Relaxed structures: HgZnSe2

Films of HgZnSe2 with (100) faces were cut to different thicknesses. Each has the bulk's composition, and bare surfaces. Indices refer to the conventional cell of the ordered crystal (Pna21). On the hexagonal axes of the simpler crystal in which Zn and Hg aren't told apart, (100) is of the type {10-10}. The in-plane lattice was held at the bulk's, and all atoms relaxed.

HgZnSe2 (Pna21), relaxed in PBEsol:
{"group": "Pna2_1", "cell": {"a": 7.162, "b": 8.311, "c": 6.809}, "sites": [["Hg", "4a", 0.0884, 0.1243, 0.0001], ["Se", "4a", 0.0682, 0.6118, 0.6439], ["Se", "4a", 0.0959, 0.1378, 0.6112], ["Zn", "4a", 0.079, 0.6259, 0.0029]]}

HgZnSe2 (Pna21), relaxed in r2SCAN+D4:
{"group": "Pna2_1", "cell": {"a": 7.176, "b": 8.339, "c": 6.836}, "sites": [["Hg", "4a", 0.0881, 0.1244, 0.9995], ["Se", "4a", 0.0677, 0.6113, 0.6451], ["Se", "4a", 0.0964, 0.1384, 0.6107], ["Zn", "4a", 0.0787, 0.6257, 0.003]]}

The (100) surface of HgZnSe2 (Pna21), 3.6 Å film, relaxed in HSE06:
8
Lattice="8.3911 0 0 0 6.8723 0 0 0 14.3747" pbc="T T F"
Se 3.063 5.945 6.224
Se 7.44 5.734 6.405
Zn 1.027 0.112 6.993
Hg 5.284 0.179 7.049
Hg 3.107 3.615 7.325
Zn 7.364 3.548 7.382
Se 0.951 2.298 7.97
Se 5.328 2.509 8.15

The (100) surface of HgZnSe2 (Pna21), 3.6 Å film, relaxed in PBEsol:
8
Lattice="8.3106 0 0 0 6.8095 0 0 0 14.3747" pbc="T T F"
Se 3.023 5.896 6.206
Se 7.376 5.673 6.386
Zn 1.013 0.112 6.995
Hg 5.232 0.179 7.047
Hg 3.078 3.584 7.328
Zn 7.297 3.517 7.38
Se 0.935 2.268 7.989
Se 5.288 2.492 8.169

The (100) surface of HgZnSe2 (Pna21), 3.6 Å film, relaxed in r2SCAN:
8
Lattice="8.372 0 0 0 6.8607 0 0 0 14.3747" pbc="T T F"
Se 3.047 5.953 6.208
Se 7.431 5.709 6.42
Zn 1.021 0.104 6.988
Hg 5.274 0.184 7.066
Hg 3.098 3.614 7.309
Zn 7.351 3.534 7.387
Se 0.941 2.279 7.955
Se 5.325 2.523 8.167

The (100) surface of HgZnSe2 (Pna21), 7.2 Å film, relaxed in HSE06:
16
Lattice="8.3911 0 0 0 6.8723 0 0 0 17.956" pbc="T T F"
Se 3.011 6.126 6.275
Se 7.492 5.861 6.392
Hg 3.098 3.74 7.139
Zn 7.372 3.67 7.26
Hg 5.269 6.655 7.486
Zn 1.043 6.709 7.63
Se 0.955 2.378 7.789
Se 5.325 2.547 7.921
Se 1.129 5.984 10.035
Se 5.15 5.814 10.167
Zn 5.238 3.272 10.326
Hg 1.074 3.219 10.47
Zn 3.177 0.233 10.696
Hg 7.294 0.304 10.817
Se 3.296 2.424 11.564
Se 7.206 2.69 11.681

The (100) surface of HgZnSe2 (Pna21), 7.2 Å film, relaxed in PBEsol:
16
Lattice="8.3106 0 0 0 6.8095 0 0 0 17.956" pbc="T T F"
Se 2.979 6.102 6.304
Se 7.412 5.822 6.422
Hg 3.086 3.725 7.174
Zn 7.302 3.656 7.299
Hg 5.208 6.563 7.594
Se 0.94 2.337 7.747
Zn 1.031 6.623 7.662
Se 5.285 2.512 7.933
Se 1.13 5.917 10.024
Se 5.096 5.742 10.209
Zn 5.186 3.218 10.294
Hg 1.053 3.158 10.362
Zn 3.146 0.252 10.657
Hg 7.241 0.32 10.782
Se 3.257 2.418 11.534
Se 7.134 2.698 11.652

The (100) surface of HgZnSe2 (Pna21), 7.2 Å film, relaxed in r2SCAN:
16
Lattice="8.372 0 0 0 6.8607 0 0 0 17.956" pbc="T T F"
Se 2.992 6.142 6.283
Se 7.481 5.845 6.416
Hg 3.099 3.753 7.16
Zn 7.356 3.671 7.289
Hg 5.252 6.617 7.532
Zn 1.04 6.691 7.645
Se 0.941 2.359 7.753
Se 5.326 2.543 7.932
Se 1.14 5.974 10.024
Se 5.127 5.789 10.203
Zn 5.226 3.261 10.311
Hg 1.066 3.187 10.424
Zn 3.17 0.241 10.667
Hg 7.285 0.322 10.796
Se 3.295 2.414 11.54
Se 7.178 2.712 11.673

The (100) surface of HgZnSe2 (Pna21), 10.7 Å film, relaxed in HSE06:
24
Lattice="8.3911 0 0 0 6.8723 0 0 0 21.5373" pbc="T T F"
Se 3.012 6.172 6.271
Se 7.493 5.91 6.399
Hg 3.151 3.78 7.094
Zn 7.37 3.707 7.218
Hg 5.266 6.684 7.511
Zn 1.05 6.733 7.649
Se 0.969 2.406 7.684
Se 5.341 2.57 7.903
Se 1.149 6.025 10.039
Se 5.132 5.841 10.146
Hg 1.076 3.336 10.247
Zn 5.232 3.362 10.278
Zn 3.159 6.798 11.259
Hg 7.315 6.772 11.29
Se 3.259 2.405 11.391
Se 7.242 2.589 11.498
Se 3.05 6.006 13.634
Zn 7.341 3.297 13.889
Se 7.422 5.842 13.853
Hg 3.125 3.248 14.026
Zn 1.021 0.271 14.32
Hg 5.241 0.344 14.443
Se 0.898 2.474 15.139
Se 5.379 2.736 15.267

The (100) surface of HgZnSe2 (Pna21), 10.7 Å film, relaxed in PBEsol:
24
Lattice="8.3106 0 0 0 6.8095 0 0 0 21.5373" pbc="T T F"
Se 2.97 6.137 6.313
Se 7.426 5.86 6.438
Hg 3.138 3.761 7.165
Zn 7.306 3.688 7.288
Hg 5.211 6.602 7.58
Se 0.958 2.365 7.684
Zn 1.036 6.66 7.694
Se 5.306 2.533 7.949
Se 1.137 5.982 10.049
Hg 1.063 3.312 10.208
Se 5.081 5.781 10.172
Zn 5.186 3.33 10.282
Zn 3.125 6.735 11.255
Hg 7.248 6.717 11.33
Se 3.229 2.376 11.366
Se 7.173 2.577 11.488
Se 3.004 5.938 13.588
Zn 7.275 3.255 13.843
Se 7.353 5.77 13.853
Hg 3.1 3.197 13.957
Zn 1.005 0.283 14.25
Hg 5.173 0.356 14.372
Se 0.884 2.455 15.099
Se 5.341 2.732 15.225

The (100) surface of HgZnSe2 (Pna21), 10.7 Å film, relaxed in r2SCAN:
24
Lattice="8.372 0 0 0 6.8607 0 0 0 21.5373" pbc="T T F"
Se 2.987 6.18 6.281
Se 7.488 5.888 6.423
Hg 3.16 3.791 7.132
Zn 7.362 3.705 7.26
Hg 5.251 6.653 7.53
Se 0.96 2.39 7.673
Zn 1.045 6.726 7.665
Se 5.349 2.563 7.928
Se 1.155 6.029 10.035
Hg 1.075 3.335 10.237
Se 5.107 5.818 10.166
Zn 5.225 3.356 10.28
Zn 3.147 6.786 11.257
Hg 7.297 6.765 11.301
Se 3.265 2.388 11.372
Se 7.217 2.598 11.503
Se 3.023 5.993 13.609
Zn 7.327 3.296 13.872
Se 7.412 5.82 13.865
Hg 3.121 3.222 14.007
Zn 1.01 0.274 14.277
Hg 5.212 0.36 14.405
Se 0.884 2.458 15.114
Se 5.386 2.75 15.256

The (100) surface of HgZnSe2 (Pna21), 14.3 Å film, relaxed in HSE06:
32
Lattice="8.3911 0 0 0 6.8723 0 0 0 25.1186" pbc="T T F"
Se 3.013 6.193 6.261
Se 7.486 5.936 6.388
Hg 3.147 3.797 7.07
Zn 7.368 3.726 7.184
Hg 5.26 6.69 7.525
Se 0.963 2.42 7.647
Zn 1.049 6.743 7.639
Se 5.341 2.587 7.87
Se 1.142 6.049 10.032
Hg 1.045 3.372 10.194
Zn 5.242 3.388 10.236
Se 5.129 5.861 10.152
Se 3.249 2.407 11.304
Zn 3.148 6.796 11.277
Hg 7.313 6.8 11.31
Se 7.234 2.605 11.475
Se 3.039 6.041 13.643
Hg 3.117 3.364 13.808
Zn 7.344 3.36 13.842
Se 7.445 5.843 13.815
Zn 1.046 6.824 14.883
Hg 5.24 6.808 14.924
Se 0.933 2.425 14.967
Se 5.337 2.613 15.087
Se 1.146 6.023 17.248
Zn 5.245 3.307 17.48
Se 5.159 5.857 17.472
Hg 1.065 3.254 17.594
Zn 3.172 0.29 17.935
Hg 7.342 0.361 18.049
Se 3.29 2.5 18.73
Se 7.208 2.757 18.858

The (100) surface of HgZnSe2 (Pna21), 14.3 Å film, relaxed in PBEsol:
32
Lattice="8.3106 0 0 0 6.8095 0 0 0 25.1186" pbc="T T F"
Se 2.968 6.154 6.316
Se 7.421 5.882 6.449
Hg 3.134 3.775 7.161
Zn 7.304 3.704 7.278
Hg 5.203 6.609 7.601
Se 0.953 2.377 7.671
Zn 1.038 6.669 7.704
Se 5.306 2.547 7.937
Se 1.133 6.003 10.062
Hg 1.032 3.342 10.184
Se 5.069 5.798 10.19
Zn 5.191 3.352 10.263
Se 3.218 2.38 11.307
Zn 3.115 6.739 11.29
Hg 7.238 6.752 11.333
Se 7.162 2.596 11.492
Se 3.006 6.001 13.627
Hg 3.082 3.347 13.785
Zn 7.27 3.335 13.829
Se 7.373 5.785 13.812
Se 0.913 2.393 14.928
Hg 5.187 6.747 14.935
Zn 1.036 6.757 14.855
Se 5.288 2.599 15.057
Se 1.151 5.951 17.182
Zn 5.193 3.264 17.414
Se 5.109 5.782 17.448
Hg 1.048 3.204 17.518
Zn 3.149 0.3 17.84
Hg 7.289 0.371 17.957
Se 3.266 2.478 18.669
Se 7.124 2.749 18.803

The (100) surface of HgZnSe2 (Pna21), 14.3 Å film, relaxed in r2SCAN:
32
Lattice="8.372 0 0 0 6.8607 0 0 0 25.1186" pbc="T T F"
Se 2.987 6.199 6.277
Se 7.481 5.912 6.421
Hg 3.155 3.806 7.117
Zn 7.359 3.723 7.237
Hg 5.244 6.658 7.549
Se 0.955 2.402 7.646
Zn 1.045 6.735 7.663
Se 5.348 2.578 7.904
Se 1.147 6.052 10.035
Hg 1.041 3.368 10.195
Zn 5.229 3.379 10.249
Se 5.1 5.836 10.177
Se 3.251 2.391 11.299
Zn 3.137 6.789 11.278
Hg 7.291 6.799 11.314
Se 7.205 2.615 11.49
Se 3.019 6.046 13.628
Hg 3.105 3.368 13.805
Zn 7.323 3.358 13.841
Se 7.437 5.821 13.82
Se 0.914 2.405 14.941
Zn 1.043 6.81 14.87
Hg 5.227 6.799 14.924
Se 5.333 2.621 15.084
Se 1.162 6.009 17.214
Zn 5.231 3.304 17.455
Se 5.141 5.833 17.473
Hg 1.058 3.228 17.569
Zn 3.173 0.292 17.881
Hg 7.341 0.376 18.002
Se 3.295 2.482 18.697
Se 7.173 2.769 18.841

The (100) surface of HgZnSe2 (Pna21), 14.3 Å film, relaxed in r2SCAN+D4:
32
Lattice="8.3389 0 0 0 6.8359 0 0 0 25.1186" pbc="T T F"
Se 2.98 6.181 6.286
Se 7.449 5.893 6.428
Hg 3.14 3.794 7.136
Zn 7.33 3.711 7.254
Hg 5.225 6.635 7.576
Se 0.951 2.391 7.668
Zn 1.042 6.708 7.671
Se 5.328 2.566 7.924
Se 1.143 6.029 10.037
Hg 1.035 3.356 10.21
Se 5.08 5.813 10.187
Zn 5.208 3.366 10.258
Se 3.239 2.381 11.306
Zn 3.122 6.765 11.279
Hg 7.266 6.776 11.316
Se 7.174 2.605 11.499
Se 3.005 6.023 13.62
Zn 7.291 3.347 13.839
Hg 3.097 3.358 13.803
Se 7.408 5.799 13.812
Se 0.91 2.396 14.931
Zn 1.038 6.784 14.861
Hg 5.205 6.774 14.909
Se 5.313 2.611 15.082
Se 1.158 5.984 17.195
Zn 5.211 3.29 17.448
Hg 1.055 3.217 17.543
Se 5.12 5.808 17.451
Zn 3.161 0.293 17.865
Hg 7.31 0.376 17.983
Se 3.28 2.475 18.691
Se 7.149 2.763 18.832
